Relaxed structures from a DFT study of B on Se's site in CdSe (P63mc)

They can include metastable forms and reference structures, such as a clean host or a free molecule. Learned potentials proposed many of the starting structures, and made any amorphous part.

A periodic cell (BCd24Se23, charge +2, atomic moments summing to 0.6 μB), relaxed in r2SCAN+rVV10:
48
Lattice="8.6326 0 -7.0431 -4.3163 7.476 -7.0431 4.3163 7.476 7.0431" pbc="T T T"
Cd 4.421 4.94 -10.557
Cd 2.639 8.274 -10.491
Se 6.486 8.79 -7.969
Se 4.337 5.044 -7.932
Se 2.268 8.62 -7.921
Cd 4.459 2.545 -7.229
Cd 6.487 13.515 -7.143
Cd 2.144 6.152 -6.966
Cd 6.439 6.316 -7.015
Cd 4.322 10.004 -7.002
Se -2.166 6.291 -4.475
Se 0.165 10.078 -4.51
Se 6.508 13.473 -4.486
Se 4.706 2.873 -4.445
Se 2.017 6.283 -4.353
Se 6.505 6.538 -4.408
Se 4.395 9.99 -4.382
Se 8.826 9.961 -4.403
B 6.62 2.909 -4.187
Cd 8.192 4.595 -3.691
Cd 2.344 1.22 -3.589
Cd -0.086 4.913 -3.523
Cd 4.32 5.457 -3.493
Cd 2.255 8.783 -3.476
Cd 4.272 12.439 -3.453
Cd -1.595 8.572 -3.427
Cd 6.618 8.965 -3.389
Se 8.628 4.907 -1.052
Se 2.352 1.246 -0.938
Se 4.351 5.048 -0.897
Se 10.838 8.575 -0.871
Se 0.072 12.418 -0.942
Se -0.051 5.011 -0.846
Se 2.193 8.646 -0.837
Se 6.558 8.773 -0.751
Se 4.338 12.389 -0.829
Cd 0.071 2.448 -0.698
Cd 4.492 2.557 -0.118
Cd 6.574 6.213 -0.07
Cd 2.188 13.689 -0.086
Cd 0.055 9.945 0.002
Cd 2.17 6.164 0.078
Cd 4.312 9.909 0.086
Se 6.519 6.25 2.585
Se 1.907 5.896 2.682
Se 4.37 9.843 2.762
Cd 4.284 5.077 3.467
Cd 2.152 8.409 3.478

A periodic cell (BCd24Se23, charge +2, atomic moments summing to 0.5 μB), relaxed in r2SCAN+rVV10:
48
Lattice="8.6326 0 -7.0431 -4.3163 7.476 -7.0431 4.3163 7.476 7.0431" pbc="T T T"
B 4.96 9.638 -10.088
Se 5.969 9.112 -8.596
Se 4.212 5.002 -7.963
Se 2.125 8.723 -7.941
Cd 4.263 2.528 -6.984
Cd 2.078 6.267 -7.012
Cd 6.388 5.828 -6.903
Cd 4.059 10.122 -6.851
Cd 6.416 13.726 -6.911
Se -2.159 6.061 -4.564
Cd -2.125 8.651 -4.528
Se 0.114 9.991 -4.472
Se 2.211 6.258 -4.391
Se 8.617 9.938 -4.419
Se 4.56 2.518 -4.346
Se 6.633 6.123 -4.346
Se 4.409 10.001 -4.291
Se 6.587 13.983 -4.312
Cd 0.048 4.949 -3.685
Cd 10.725 8.549 -3.573
Cd 8.601 12.464 -3.565
Cd 2.388 1.251 -3.467
Cd 6.926 1.59 -3.495
Cd 4.357 5.025 -3.522
Cd 6.52 8.637 -3.483
Cd 2.218 8.736 -3.482
Cd 4.477 12.557 -3.513
Cd 8.554 4.503 -3.339
Se -0.04 5.077 -0.989
Se -0.17 12.473 -0.961
Se 4.275 5.109 -0.879
Se 10.69 8.7 -0.9
Se 4.325 12.39 -0.873
Cd -0.036 2.49 -0.774
Se 2.121 8.66 -0.833
Se 6.457 8.764 -0.848
Se 2.218 1.235 -0.728
Se 8.53 5.094 -0.74
Cd 2.091 13.554 -0.189
Cd 4.415 2.647 -0.075
Cd 0.201 10.139 0.043
Cd 2.093 6.181 0.11
Cd 6.383 6.333 0.134
Cd 4.292 9.923 0.085
Se 1.951 5.998 2.718
Se 6.519 6.228 2.769
Se 4.375 9.822 2.769
Cd 4.275 4.998 3.426

A periodic cell (BCd24Se23, charge +3), relaxed in HSE06:
48
Lattice="8.6326 0 -7.0431 -4.3163 7.476 -7.0431 4.3163 7.476 7.0431" pbc="T T T"
Cd 2.002 8.479 -10.377
Se 4.245 4.997 -7.981
Se 6.511 8.75 -7.937
Se 2.24 8.655 -7.848
Cd 6.381 6.252 -7.225
Cd 0.096 9.947 -7.08
Cd 6.52 13.589 -7.091
Cd 2.102 6.145 -7.001
Cd 4.362 9.994 -7.001
Se 5.376 3.096 -4.588
Se 5.951 6.333 -4.554
Se 0.118 9.978 -4.451
Se 6.442 13.673 -4.455
B 6.744 4.525 -4.37
Se -2.251 6.182 -4.402
Se 1.879 6.254 -4.392
Se 4.45 9.873 -4.38
Se 8.693 9.914 -4.402
Cd 8.781 4.808 -3.604
Cd 8.548 12.4 -3.551
Cd 2.269 8.727 -3.513
Cd 4.365 12.337 -3.486
Cd 0.1 12.418 -3.479
Cd -0.16 4.92 -3.42
Cd 3.864 5.056 -3.36
Cd -1.599 8.434 -3.386
Cd 6.623 8.732 -3.379
Se 8.702 4.927 -0.942
Se 10.838 8.618 -0.894
Se 2.211 8.652 -0.876
Se 0.055 12.389 -0.864
Se 4.315 12.382 -0.872
Se 2.244 1.182 -0.84
Se -0.008 5.018 -0.774
Se 4.332 4.953 -0.84
Se 6.574 8.707 -0.757
Cd 0.03 2.477 -0.536
Cd 8.766 10.017 -0.181
Cd 6.563 6.165 -0.088
Cd 0.08 9.903 0.005
Cd 4.337 9.905 -0.003
Cd 2.189 13.606 0.01
Cd 2.22 6.216 0.081
Se 6.572 6.118 2.575
Se 2.24 6.135 2.693
Se 4.343 9.939 2.672
Cd 2.175 8.642 3.493
Cd 6.099 8.36 3.67

A periodic cell (BCd24Se23, charge +2, net moment 1 μB), relaxed in HSE06:
48
Lattice="8.6326 0 -7.0431 -4.3163 7.476 -7.0431 4.3163 7.476 7.0431" pbc="T T T"
Cd 6.391 8.931 -10.67
Cd 4.293 4.996 -10.562
Cd 1.699 8.416 -10.385
Se 6.453 8.766 -8.015
Se 4.257 4.95 -7.931
Se 2.198 8.682 -7.895
Cd 6.403 6.27 -7.193
Cd 4.297 2.491 -7.003
Cd -2.193 6.242 -7.005
Cd 2.114 6.175 -7.017
Cd 0.032 9.921 -7.042
Cd 4.354 9.941 -7.016
Cd 8.617 9.928 -7.047
Cd 8.762 2.576 -6.701
B 9.881 3.305 -4.789
Se 6.341 6.337 -4.505
Se 6.44 13.641 -4.462
Se 4.272 2.504 -4.363
Se 2.181 6.183 -4.384
Se -2.262 6.374 -4.373
Se 0.154 9.832 -4.417
Se 8.649 9.945 -4.375
Se 4.309 10.002 -4.389
Cd -0.074 5.103 -3.623
Cd 4.319 4.978 -3.457
Cd 2.265 8.624 -3.457
Cd 6.446 8.8 -3.468
Cd 4.251 12.475 -3.505
Cd 2.079 1.323 -3.419
Cd 0.207 12.226 -3.424
Cd 8.326 5.352 -3.303
Cd 10.855 9.384 -3.15
Se -0.169 4.897 -0.987
Se 4.258 12.46 -0.867
Se 2.145 1.265 -0.808
Se 4.31 4.949 -0.836
Se 8.553 5.008 -0.797
Se 2.141 8.644 -0.812
Se 6.476 8.717 -0.847
Se -0.022 12.433 -0.842
Se 10.908 8.813 -0.636
Cd 2.013 6.097 -0.31
Cd 10.773 6.235 -0.072
Cd 4.29 9.954 -0.047
Cd 6.38 6.271 0.099
Se 1.977 5.077 2.375
Se 4.326 10.044 2.604
Se 6.408 6.304 2.718

A periodic cell (BCd24Se23, charge +1, net moment 2 μB), relaxed in HSE06:
48
Lattice="8.6326 0 -7.0431 -4.3163 7.476 -7.0431 4.3163 7.476 7.0431" pbc="T T T"
Cd 6.345 9.043 -10.726
Cd 4.302 5.034 -10.584
Cd 1.761 8.464 -10.396
Se 6.436 8.76 -8.027
Se 4.27 4.957 -7.945
Se 2.211 8.707 -7.89
Cd 6.414 6.276 -7.128
Cd 8.608 9.915 -7.079
Cd 4.325 2.482 -7.032
Cd 2.123 6.19 -7.046
Cd -2.216 6.255 -7.025
Cd 0.016 9.925 -7.015
Cd 4.376 9.972 -6.962
Cd 8.812 2.636 -6.631
B 9.684 3.472 -4.636
Se 6.408 6.293 -4.457
Se 6.44 13.673 -4.491
Se 4.298 2.518 -4.384
Se 2.169 6.201 -4.412
Se -2.263 6.434 -4.389
Se 0.181 9.818 -4.402
Se 8.676 9.98 -4.39
Se 4.369 9.974 -4.334
Cd -0.087 5.14 -3.612
Cd 4.315 5.016 -3.5
Cd 6.533 8.742 -3.452
Cd 0.122 12.257 -3.506
Cd 4.261 12.477 -3.522
Cd 2.105 1.326 -3.442
Cd 8.138 4.681 -3.368
Cd 2.289 8.629 -3.431
Cd 10.869 9.348 -3.165
Se -0.158 4.922 -0.985
Se 4.313 4.937 -0.874
Se -0.024 12.425 -0.88
Se 4.254 12.473 -0.875
Se 2.138 1.277 -0.829
Se 8.518 4.987 -0.802
Se 2.148 8.612 -0.789
Se 6.477 8.721 -0.827
Se 10.947 8.816 -0.642
Cd 2.038 6.06 -0.165
Cd 10.748 6.22 -0.137
Cd 4.279 9.964 -0.052
Cd 6.373 6.252 0.088
Se 1.99 5.214 2.423
Se 4.341 10.07 2.602
Se 6.41 6.3 2.713

A periodic cell (BCd24Se23, net moment 3 μB), relaxed in HSE06:
48
Lattice="8.6326 0 -7.0431 -4.3163 7.476 -7.0431 4.3163 7.476 7.0431" pbc="T T T"
Cd 6.304 8.84 -10.642
Se 2.172 8.726 -7.967
Se 6.434 8.727 -7.969
Se 4.297 4.959 -7.929
Cd 2.152 6.234 -7.059
Cd 6.452 6.231 -7.075
Cd 8.599 9.953 -7.062
Cd -2.168 6.224 -7.011
Cd 4.302 9.959 -6.993
Cd 8.621 2.481 -6.806
Se 4.375 2.482 -4.365
B 8.637 2.494 -4.392
Se 2.148 6.239 -4.401
Se 6.52 6.196 -4.417
Se -2.158 6.28 -4.36
Se -0.046 9.97 -4.412
Se 4.32 9.98 -4.357
Se 8.648 9.954 -4.403
Se 6.503 13.764 -4.412
Cd 6.673 1.353 -3.598
Cd 8.645 4.783 -3.604
Cd 2.181 1.262 -3.483
Cd -0.001 4.981 -3.489
Cd 4.328 5.002 -3.547
Cd 2.127 8.732 -3.52
Cd 6.496 8.696 -3.522
Cd 10.807 8.708 -3.488
Cd 0.03 12.464 -3.537
Cd 4.351 12.502 -3.514
Cd 8.636 12.457 -3.542
Se 8.625 4.945 -0.928
Se 4.302 4.982 -0.891
Se 2.136 8.705 -0.87
Se 6.47 8.708 -0.872
Se 0.002 12.452 -0.882
Se 4.304 12.456 -0.866
Se 2.116 1.256 -0.824
Se -0.013 4.935 -0.827
Se 10.815 8.732 -0.828
Cd 4.321 2.48 -0.028
Cd 2.143 6.215 0.019
Cd 6.476 6.202 -0.022
Cd 10.771 6.208 -0.027
Cd 8.622 9.948 0.028
Cd 4.302 9.952 -0.002
Se 6.498 6.25 2.638
Se 2.143 6.197 2.67
Se 4.328 9.963 2.653

A periodic cell (BCd24Se23, charge -1, net moment 2 μB), relaxed in HSE06:
48
Lattice="8.6326 0 -7.0431 -4.3163 7.476 -7.0431 4.3163 7.476 7.0431" pbc="T T T"
Cd 6.228 8.835 -10.907
Cd 4.306 5.021 -10.606
Se 6.432 8.706 -8.095
Se 4.313 4.966 -7.938
Se 2.184 8.724 -7.919
Cd 2.159 6.223 -7.06
Cd 6.485 6.247 -7.089
Cd 8.552 9.925 -7.095
Cd 0.019 9.96 -7.052
Cd 4.362 2.471 -7.033
Cd 4.356 9.946 -7.021
Cd 8.768 2.337 -6.668
Se 4.35 2.524 -4.385
B 8.651 2.544 -4.382
Se -2.117 6.22 -4.391
Se 2.13 6.247 -4.399
Se 6.486 6.269 -4.424
Se -0.015 9.973 -4.403
Se 4.336 10.008 -4.366
Se 8.655 9.981 -4.422
Se 6.516 13.892 -4.36
Cd 4.325 5.038 -3.557
Cd 4.387 12.538 -3.551
Cd 2.192 1.256 -3.533
Cd 6.723 1.588 -3.533
Cd 8.438 4.63 -3.521
Cd 2.151 8.747 -3.514
Cd 6.507 8.74 -3.507
Cd 10.795 8.665 -3.498
Cd 0.014 4.954 -3.44
Se 2.198 1.199 -0.895
Se 4.279 4.991 -0.887
Se 2.131 8.682 -0.859
Se 6.491 8.708 -0.855
Se -0.024 12.447 -0.869
Se 4.326 12.427 -0.894
Se -0.018 4.841 -0.794
Se 8.627 4.979 -0.845
Se 10.878 8.753 -0.838
Cd 6.455 6.196 0.008
Cd 10.77 6.256 0.029
Cd 4.302 9.935 -0.004
Cd 2.165 13.658 0.006
Cd 2.092 6.178 0.063
Se 4.319 9.946 2.647
Se 2.022 6.151 2.712
Se 6.463 6.225 2.659
Cd 4.261 4.998 3.507

A periodic cell (BCd24Se23, charge -2, net moment 1 μB), relaxed in HSE06:
48
Lattice="8.6326 0 -7.0431 -4.3163 7.476 -7.0431 4.3163 7.476 7.0431" pbc="T T T"
Cd 6.298 9.078 -10.784
Cd 4.357 5.109 -10.591
Se 2.151 8.727 -8.041
Se 6.462 8.68 -7.985
Se 4.319 4.991 -7.92
Cd 2.151 6.274 -7.085
Cd 0.01 9.919 -7.067
Cd 8.56 9.946 -7.057
Cd -2.153 6.236 -6.999
Cd 6.526 6.214 -7.016
Cd 4.303 9.893 -7.044
Cd 6.456 13.709 -6.985
Cd 8.539 2.266 -6.593
Se 4.257 2.543 -4.421
B 8.701 2.512 -4.378
Se 6.589 6.205 -4.36
Se -2.096 6.348 -4.36
Se 2.153 6.251 -4.412
Se 0.106 10.003 -4.412
Se 4.359 9.979 -4.375
Se 8.654 10.049 -4.398
Se 6.498 13.865 -4.347
Cd 6.714 1.668 -3.798
Cd 4.363 5.049 -3.574
Cd 6.534 8.701 -3.553
Cd 4.389 12.509 -3.558
Cd 2.158 1.266 -3.478
Cd -0.016 5.006 -3.458
Cd 2.2 8.729 -3.481
Cd 8.637 4.51 -3.404
Se 2.115 1.245 -0.86
Se 4.27 4.973 -0.896
Se 6.448 8.701 -0.888
Se 10.763 8.693 -0.923
Se 4.306 12.444 -0.889
Se -0.007 12.46 -0.866
Se -0.036 4.798 -0.823
Se 8.613 4.967 -0.757
Se 2.123 8.661 -0.83
Cd 6.425 6.203 0.012
Cd 4.288 9.947 -0.008
Cd 8.625 9.952 -0.024
Cd 2.062 6.123 0.053
Se 4.318 9.989 2.635
Se 2.07 6.183 2.697
Se 6.484 6.252 2.663
Cd 4.293 5.019 3.502
Cd 2.162 8.695 3.476

A periodic cell (BCd24Se23, charge -3), relaxed in HSE06:
48
Lattice="8.6326 0 -7.0431 -4.3163 7.476 -7.0431 4.3163 7.476 7.0431" pbc="T T T"
Cd 4.354 5.057 -10.594
Cd 6.101 8.978 -10.645
Se 4.313 4.963 -7.918
Se 2.094 8.704 -7.923
Se 6.464 8.679 -7.895
Cd 2.153 6.242 -7.054
Cd 4.277 9.942 -7.096
Cd 8.585 9.957 -7.054
Cd 6.499 6.203 -6.989
Cd -2.195 6.277 -7.023
Cd -0.062 9.899 -6.996
Cd 8.611 2.529 -6.568
Se 4.339 2.459 -4.393
B 8.634 2.485 -4.389
Se 2.216 6.224 -4.396
Se -2.122 6.305 -4.39
Se 4.339 9.967 -4.406
Se 8.66 10.01 -4.396
Se 6.466 13.735 -4.355
Se 6.561 6.212 -4.349
Se -0.003 9.937 -4.35
Cd 6.86 1.458 -3.659
Cd 8.727 4.54 -3.644
Cd 4.397 4.949 -3.551
Cd 6.508 8.699 -3.559
Cd 2.191 1.27 -3.509
Cd -0.002 5.03 -3.549
Cd 2.169 8.739 -3.544
Cd 4.343 12.462 -3.538
Se 2.076 1.267 -0.898
Se -0.028 4.934 -0.927
Se 4.286 4.95 -0.874
Se 8.626 4.982 -0.877
Se 2.139 8.699 -0.877
Se 6.46 8.703 -0.886
Se 10.816 8.725 -0.892
Se -0.024 12.461 -0.884
Se 4.283 12.453 -0.87
Cd 2.093 6.173 0.009
Cd 6.47 6.182 -0.007
Cd 10.742 6.247 0.039
Cd 4.298 9.949 -0.006
Cd 8.658 9.922 0.015
Se 6.474 6.232 2.65
Se 2.145 6.263 2.644
Se 4.334 9.99 2.625
Cd 4.29 4.973 3.478
Cd 2.183 8.725 3.535

A periodic cell (BCd24Se23, charge -1), relaxed in HSE06:
48
Lattice="8.6326 0 -7.0431 -4.3163 7.476 -7.0431 4.3163 7.476 7.0431" pbc="T T T"
Cd 5.956 8.569 -10.852
Cd 2.68 8.963 -10.286
Se 6.406 8.734 -8.081
Se 4.306 4.936 -7.954
Se 2.174 8.728 -7.728
Cd 6.438 6.277 -7.108
Cd 8.563 9.929 -7.101
Cd 4.445 2.459 -6.985
Cd 2.174 6.179 -7.026
Cd -0.044 9.963 -6.984
Cd 4.375 10.024 -6.979
Se -2.151 6.09 -4.454
B 8.624 2.563 -4.434
Se 2.159 6.234 -4.378
Se 6.37 6.335 -4.446
Se 8.659 9.914 -4.423
Se 6.514 13.882 -4.361
Se 4.564 2.448 -4.328
Se -0.233 9.895 -4.347
Se 4.292 10.03 -4.331
Cd 8.319 4.702 -3.777
Cd 2.309 1.251 -3.595
Cd 2.048 8.771 -3.563
Cd 8.57 12.417 -3.588
Cd 0.04 4.93 -3.504
Cd 4.311 4.953 -3.522
Cd 6.475 8.78 -3.462
Cd 4.377 12.562 -3.542
Se 8.648 4.989 -0.985
Se 2.187 1.226 -0.943
Se -0.014 4.989 -0.876
Se 4.287 4.983 -0.855
Se 2.145 8.728 -0.898
Se -0.048 12.449 -0.886
Se 4.326 12.443 -0.888
Se 6.545 8.72 -0.815
Se 10.997 8.809 -0.784
Cd 2.137 13.686 -0.06
Cd 2.118 6.247 0.047
Cd 6.504 6.169 -0.019
Cd 10.751 6.288 0.006
Cd 4.324 9.943 -0.016
Cd 0.287 2.594 0.363
Se 6.437 6.196 2.642
Se 4.38 9.908 2.635
Se 2.007 6.181 2.695
Cd 4.216 4.954 3.487
Cd 2.21 8.675 3.596

A periodic cell (BCd24Se23, charge +1), relaxed in HSE06:
48
Lattice="8.6326 0 -7.0431 -4.3163 7.476 -7.0431 4.3163 7.476 7.0431" pbc="T T T"
Cd 4.356 5.041 -10.592
Cd 6.322 9.094 -10.504
Cd 1.776 8.447 -10.428
Se 4.252 4.943 -7.953
Se 2.181 8.718 -7.911
Se 6.48 8.729 -7.886
Cd 6.427 6.209 -7.161
Cd 2.122 6.202 -7.063
Cd -2.234 6.344 -7.012
Cd -0.022 9.891 -6.977
Cd 4.356 9.928 -6.975
Cd 8.52 2.702 -6.546
B 9.721 3.227 -4.713
Se 6.382 6.283 -4.474
Se 6.452 13.642 -4.481
Se 4.288 2.487 -4.386
Se 2.244 6.21 -4.429
Se -2.255 6.477 -4.379
Se 0.206 9.761 -4.371
Se 8.708 9.981 -4.381
Se 4.388 10.005 -4.349
Cd -0.064 5.208 -3.721
Cd 6.542 8.761 -3.49
Cd 0.157 12.201 -3.5
Cd 4.252 12.492 -3.497
Cd 2.104 1.32 -3.364
Cd 4.326 4.953 -3.444
Cd 8.353 5.098 -3.388
Cd 2.336 8.636 -3.431
Cd 10.935 9.42 -3.184
Se -0.195 4.898 -1.107
Se 6.455 8.694 -0.865
Se -0.006 12.44 -0.885
Se 4.226 12.498 -0.853
Se 2.029 1.372 -0.761
Se 4.285 4.926 -0.825
Se 8.538 4.967 -0.828
Se 2.159 8.606 -0.787
Se 10.863 8.785 -0.691
Cd 1.95 6.05 -0.24
Cd 10.767 6.201 -0.105
Cd 4.285 9.969 -0.06
Cd 0.024 9.947 -0.011
Cd 8.588 9.947 0.004
Cd 6.371 6.239 0.085
Se 2.008 4.969 2.298
Se 4.402 10.1 2.581
Se 6.404 6.306 2.716

A periodic cell (BCd24Se23, net moment 1 μB), relaxed in HSE06:
48
Lattice="8.6326 0 -7.0431 -4.3163 7.476 -7.0431 4.3163 7.476 7.0431" pbc="T T T"
Cd 4.199 5.113 -10.613
Se 4.244 4.959 -7.96
Se 2.227 8.713 -7.957
Se 6.427 8.754 -8.019
Cd 2.114 6.232 -7.062
Cd 6.37 6.29 -7.089
Cd 4.281 2.505 -6.984
Cd 0.053 9.902 -7.039
Cd 4.324 9.983 -6.958
Cd 8.716 2.564 -6.63
B 9.736 3.24 -4.638
Se 4.268 2.506 -4.358
Se -2.233 6.341 -4.392
Se 2.164 6.276 -4.412
Se 6.403 6.293 -4.433
Se 0.278 9.787 -4.413
Se 8.659 10.045 -4.4
Se 6.455 13.989 -4.436
Se 4.437 10.081 -4.316
Cd -2.181 8.923 -3.713
Cd 6.662 1.622 -3.559
Cd -0.033 5.132 -3.573
Cd 7.865 4.258 -3.512
Cd 4.273 5.009 -3.528
Cd 6.557 8.738 -3.453
Cd 0.025 12.215 -3.527
Cd 4.327 12.631 -3.526
Cd 2.138 1.259 -3.42
Cd 2.401 8.695 -3.377
Cd 10.855 9.44 -3.168
Se -0.194 4.902 -0.944
Se 4.28 4.935 -0.867
Se 8.523 4.959 -0.91
Se -0.055 12.429 -0.882
Se 4.258 12.458 -0.871
Se 2.13 1.264 -0.807
Se 6.468 8.696 -0.823
Se 2.149 8.566 -0.735
Se 10.877 8.793 -0.675
Cd 2.004 5.989 -0.055
Cd 10.691 6.181 -0.058
Cd -0.031 9.911 -0.052
Cd 4.284 9.948 -0.026
Cd 2.095 13.711 0.009
Cd 6.418 6.191 0.056
Se 1.802 5.092 2.536
Se 4.378 10.065 2.631
Se 6.358 6.258 2.699

A periodic cell (BCd24Se23, charge +3), relaxed in DD-RSH-CAM:
48
Lattice="8.6326 0 -7.0431 -4.3163 7.476 -7.0431 4.3163 7.476 7.0431" pbc="T T T"
Cd 2.009 8.483 -10.379
Se 4.245 4.996 -7.983
Se 6.508 8.755 -7.94
Se 2.243 8.655 -7.848
Cd 4.448 2.541 -7.22
Cd 6.378 6.257 -7.223
Cd 0.099 9.948 -7.079
Cd 6.519 13.589 -7.093
Cd 2.103 6.146 -7
Cd 4.361 9.995 -6.999
Se 5.368 3.093 -4.59
Se 5.953 6.325 -4.551
Se 0.118 9.979 -4.452
Se 6.44 13.676 -4.457
B 6.742 4.516 -4.372
Se -2.256 6.185 -4.402
Se 1.871 6.258 -4.391
Se 4.455 9.87 -4.379
Se 8.691 9.914 -4.402
Cd 8.791 4.799 -3.603
Cd 8.545 12.4 -3.553
Cd 2.27 8.73 -3.515
Cd 4.367 12.335 -3.488
Cd 0.101 12.417 -3.48
Cd -0.165 4.921 -3.419
Cd 3.859 5.053 -3.364
Cd -1.605 8.439 -3.389
Cd 6.623 8.724 -3.377
Se 8.699 4.926 -0.946
Se 10.838 8.618 -0.893
Se 2.211 8.652 -0.878
Se 0.056 12.39 -0.864
Se 4.316 12.382 -0.873
Se 2.247 1.183 -0.841
Se -0.01 5.019 -0.769
Se 4.332 4.953 -0.842
Se 6.574 8.707 -0.754
Cd 0.031 2.477 -0.522
Cd 6.562 6.165 -0.087
Cd 0.08 9.904 0.005
Cd 4.337 9.906 0
Cd 2.19 13.608 0.011
Cd 2.221 6.216 0.08
Se 6.575 6.117 2.574
Se 2.243 6.136 2.692
Se 4.347 9.94 2.677
Cd 2.174 8.643 3.493
Cd 6.116 8.367 3.665

A periodic cell (BCd24Se23, charge +2, net moment 1 μB), relaxed in DD-RSH-CAM:
48
Lattice="8.6326 0 -7.0431 -4.3163 7.476 -7.0431 4.3163 7.476 7.0431" pbc="T T T"
Cd 6.397 8.924 -10.664
Cd 1.708 8.42 -10.389
Se 6.453 8.768 -8.012
Se 4.256 4.948 -7.933
Se 2.202 8.683 -7.897
Cd 6.402 6.27 -7.195
Cd 4.295 2.49 -7.002
Cd -2.194 6.241 -7.007
Cd 2.115 6.176 -7.017
Cd 0.035 9.922 -7.042
Cd 4.354 9.942 -7.012
Cd 8.618 9.929 -7.046
Cd 8.757 2.575 -6.708
B 9.886 3.313 -4.787
Se 6.339 6.339 -4.508
Se 6.44 13.641 -4.463
Se 4.274 2.505 -4.362
Se 2.183 6.183 -4.383
Se -2.266 6.371 -4.374
Se 0.153 9.831 -4.417
Se 8.652 9.94 -4.374
Se 4.308 10.002 -4.387
Cd -0.074 5.104 -3.627
Cd 4.319 4.978 -3.457
Cd 2.265 8.624 -3.454
Cd 6.445 8.8 -3.47
Cd 4.25 12.475 -3.507
Cd 8.605 12.469 -3.521
Cd 2.077 1.326 -3.419
Cd 0.202 12.228 -3.426
Cd 8.329 5.363 -3.302
Cd 10.857 9.375 -3.151
Se -0.171 4.894 -0.991
Se 4.258 12.462 -0.868
Se 2.145 1.267 -0.805
Se 4.31 4.95 -0.834
Se 8.552 5.006 -0.796
Se 2.142 8.644 -0.809
Se 6.477 8.715 -0.849
Se -0.023 12.433 -0.843
Se 10.903 8.806 -0.634
Cd 2.011 6.097 -0.306
Cd 10.772 6.231 -0.07
Cd 4.292 9.955 -0.049
Cd 6.38 6.27 0.101
Se 1.978 5.087 2.376
Se 4.325 10.043 2.6
Se 6.407 6.307 2.721

A periodic cell (BCd24Se23, charge +1, net moment 2 μB), relaxed in DD-RSH-CAM:
48
Lattice="8.6326 0 -7.0431 -4.3163 7.476 -7.0431 4.3163 7.476 7.0431" pbc="T T T"
Cd 6.353 9.038 -10.72
Cd 4.298 5.032 -10.586
Cd 1.773 8.469 -10.402
Se 6.436 8.76 -8.025
Se 4.269 4.955 -7.946
Se 2.214 8.71 -7.892
Cd 6.413 6.275 -7.131
Cd 8.609 9.915 -7.078
Cd 4.324 2.482 -7.031
Cd 2.124 6.191 -7.047
Cd -2.217 6.255 -7.026
Cd 0.017 9.926 -7.014
Cd 4.375 9.973 -6.96
Cd 8.809 2.635 -6.64
B 9.687 3.474 -4.636
Se 6.407 6.295 -4.46
Se 6.439 13.673 -4.492
Se 4.3 2.519 -4.382
Se 2.17 6.201 -4.413
Se -2.267 6.433 -4.39
Se 0.184 9.816 -4.399
Se 8.679 9.978 -4.391
Se 4.37 9.973 -4.332
Cd -0.087 5.141 -3.616
Cd 4.314 5.017 -3.501
Cd 6.535 8.743 -3.452
Cd 0.117 12.259 -3.507
Cd 4.26 12.477 -3.524
Cd 2.103 1.329 -3.444
Cd 8.134 4.687 -3.363
Cd 2.291 8.627 -3.427
Cd 10.87 9.333 -3.168
Se -0.16 4.919 -0.99
Se 4.312 4.938 -0.874
Se -0.024 12.424 -0.881
Se 4.255 12.474 -0.876
Se 2.138 1.277 -0.83
Se 8.519 4.989 -0.798
Se 2.149 8.611 -0.785
Se 6.478 8.721 -0.827
Se 10.945 8.812 -0.64
Cd 2.036 6.059 -0.16
Cd 10.749 6.218 -0.137
Cd 4.279 9.965 -0.054
Cd 6.373 6.252 0.09
Se 1.982 5.222 2.431
Se 4.338 10.07 2.599
Se 6.409 6.302 2.716

A periodic cell (BCd24Se23, net moment 3 μB), relaxed in DD-RSH-CAM:
48
Lattice="8.6326 0 -7.0431 -4.3163 7.476 -7.0431 4.3163 7.476 7.0431" pbc="T T T"
Cd 6.319 8.831 -10.638
Se 2.172 8.725 -7.963
Se 6.435 8.726 -7.966
Se 4.296 4.959 -7.929
Cd 2.151 6.234 -7.058
Cd 6.452 6.231 -7.077
Cd 8.6 9.952 -7.061
Cd -2.168 6.223 -7.011
Cd 4.302 9.959 -6.993
Cd 8.621 2.481 -6.823
Se 4.372 2.483 -4.365
B 8.638 2.494 -4.392
Se 2.148 6.24 -4.401
Se 6.517 6.199 -4.418
Se -2.157 6.277 -4.36
Se -0.042 9.971 -4.413
Se 4.321 9.98 -4.357
Se 8.649 9.954 -4.403
Se 6.503 13.76 -4.413
Cd 6.659 1.345 -3.592
Cd 8.643 4.8 -3.599
Cd 2.18 1.262 -3.484
Cd -0.001 4.981 -3.489
Cd 4.327 5.002 -3.547
Cd 2.128 8.733 -3.52
Cd 6.496 8.696 -3.522
Cd 10.807 8.709 -3.49
Cd 4.351 12.501 -3.514
Cd 8.636 12.456 -3.541
Se 8.624 4.945 -0.925
Se 4.302 4.983 -0.89
Se 2.136 8.705 -0.87
Se 6.47 8.708 -0.872
Se 0.002 12.451 -0.882
Se 4.304 12.456 -0.866
Se 2.118 1.253 -0.826
Se -0.013 4.937 -0.829
Se 10.812 8.731 -0.83
Cd 4.321 2.481 -0.028
Cd 2.143 6.215 0.019
Cd 6.476 6.203 -0.021
Cd 10.771 6.207 -0.028
Cd 8.621 9.949 0.028
Cd 4.302 9.952 -0.002
Se 6.499 6.251 2.638
Se 2.146 6.2 2.67
Se 4.328 9.964 2.653
Cd 4.347 4.989 3.506
